Relaxed structures: MgCl2

Sheets with different numbers of (0001) layers were taken from layered MgCl2, stacked as in the bulk. Each sheet stands free in vacuum, and its atoms and in-plane lattice relaxed.

A sheet of MgCl2 (R-3m), 1 layer, relaxed in PBE+D3(BJ) (VASP):
3
Lattice="3.6173 0 0 -1.8087 3.1327 0 0 0 15.7514" pbc="T T F"
Cl 1.809 1.044 6.493
Mg 0 0 7.876
Cl 0 2.088 9.259

A sheet of MgCl2 (R-3m), 2 layers, relaxed in PBE+D3(BJ) (VASP):
6
Lattice="3.6167 0 0 -1.8084 3.1322 0 0 0 21.6088" pbc="T T F"
Cl 1.808 1.044 6.48
Mg 0 0 7.862
Cl 0 2.088 9.24
Cl 0 0 12.369
Mg 0 2.088 13.746
Cl 1.808 1.044 15.129

A sheet of MgCl2 (R-3m), 4 layers, relaxed in PBE+D3(BJ) (VASP):
12
Lattice="3.6174 0 0 -1.8087 3.1327 0 0 0 33.3236" pbc="T T F"
Cl 1.809 1.044 6.503
Mg 0 0 7.884
Cl 0 2.088 9.26
Cl 0 0 12.366
Mg 0 2.088 13.741
Cl 1.809 1.044 15.116
Cl 0 2.088 18.208
Mg 1.809 1.044 19.583
Cl 0 0 20.957
Cl 1.809 1.044 24.063
Mg 0 0 25.44
Cl 0 2.088 26.821
